Relaxed structures: MnFe2

Biaxial strain was applied to MnFe2 in the (001) plane. Positive strain is tensile. Indices refer to the conventional cell of the ordered crystal (Fmmm). On the cubic axes of the simpler crystal in which Mn and Fe aren't told apart, (001) is of the type {110}. The atoms and the rest of the lattice relaxed, so that the only stress is the imposed one.

MnFe2 (Fmmm), spin-polarized, relaxed in PBEsol (VASP):
{"group": "Fmmm", "cell": {"a": 2.76, "b": 3.914, "c": 11.901}, "sites": [["Fe", "8i", 0, 0, 0.3338], ["Mn", "4a", 0, 0, 0]]}

MnFe2 (Fmmm), -0.8% biaxial strain in the (001) plane, spin-polarized, relaxed in PBEsol (VASP):
{"group": "Fmmm", "cell": {"a": 2.738, "b": 3.882, "c": 11.967}, "sites": [["Fe", "8i", 0, 0, 0.3338], ["Mn", "4a", 0, 0, 0]]}

MnFe2 (Fmmm), +0.8% biaxial strain in the (001) plane, spin-polarized, relaxed in PBEsol (VASP):
{"group": "Fmmm", "cell": {"a": 2.782, "b": 3.945, "c": 11.833}, "sites": [["Fe", "8i", 0, 0, 0.3339], ["Mn", "4a", 0, 0, 0]]}

MnFe2 (Fmmm), +1.6% biaxial strain in the (001) plane, spin-polarized, relaxed in PBEsol (VASP):
{"group": "Fmmm", "cell": {"a": 2.804, "b": 3.976, "c": 11.763}, "sites": [["Fe", "8i", 0, 0, 0.3339], ["Mn", "4a", 0, 0, 0]]}

MnFe2 (Fmmm), +1.6% biaxial strain in the (001) plane, other dimensions held, spin-polarized, relaxed in PBEsol (VASP):
{"group": "Fmmm", "cell": {"a": 2.804, "b": 3.976, "c": 11.901}, "sites": [["Fe", "8i", 0, 0, 0.334], ["Mn", "4a", 0, 0, 0]]}
